Li3SbSe3S (Cm)

Li3SbSe3S was derived from Li3SbS4 (I-42m) by replacing 75% of the S by Se in an ordered pattern.

Structure relaxed by HSE06 in a DFT program. Relaxed separately: r2SCAN, the machine-learned potential PET-OMat-S+D3(BJ) and PBEsol.

Computing times, on virtual CPUs of a shared AMD EPYC server
Method | k-points | One run
HSE06 | 3×3×3 | 96 s on 1 CPU
PBEsol | 6×6×6 | 80 s on 1 CPU
r2SCAN | 6×6×6 | 2.6 min on 1 CPU
PET-OMat-S+D3(BJ) | n/a | under 1 s on 1 CPU
One run is the wall time to compute the 8-atom cell from scratch, at fixed geometry with those k-points, plus any analysis of its bands, orbitals and charges, which differs between methods. Semilocal runs correct the energies, forces and stresses of HSE06 for a coarse k-mesh, and a single run's time leaves them out.

Spin-orbit coupling is left out of the properties listed below, though the crystal holds Sb. The formation energy's elemental references include the S8 molecule. The HSE06 k-mesh is coarse, which can put its gap about 0.05 eV off.

Monoclinic, Cm (No. 8), with a = 8.308 Å, b = 8.337 Å, c = 6.980 Å, β = 126.1°
Li 2a (0.016, 0, 0.015), 4b (0.495, 0.237, 0.490)
Se 4b (0.373, 0.243, 0.747), 2a (0.867, 0, 0.265)
S 2a (0.386, 0, 0.245)
Sb 2a (0.496, 0, 0.002)

Li has 1 S at 2.41 to 2.49 and 3 Se at 2.53 to 2.67 Å; Sb has 1 S at 2.36 and 3 Se at 2.48 to 2.49 Å.

Property | HSE06 | r2SCAN | PET-OMat-S+D3(BJ) | PBEsol
Band gap (eV) | 2.61 | 1.97 | n/a | 1.54
Formation energy (eV/atom) | −0.892 | −0.925 | −0.809 | −0.760
Volume per atom (Å³) | 24.40 | 24.40 | 23.18 | 23.80
Mean static permittivity | n/a | n/a | n/a | 8.2
Bulk modulus (GPa) | n/a | n/a | 31 | 27
Long-wavelength refractive index | n/a | n/a | n/a | 2.40
Shear modulus (GPa) | n/a | n/a | 12 | 10
Debye temperature from elasticity (K) | n/a | n/a | 208 | 191

In HSE06 the gap is indirect.

At 0 K, HSE06 finds no imaginary vibration at the zone centre.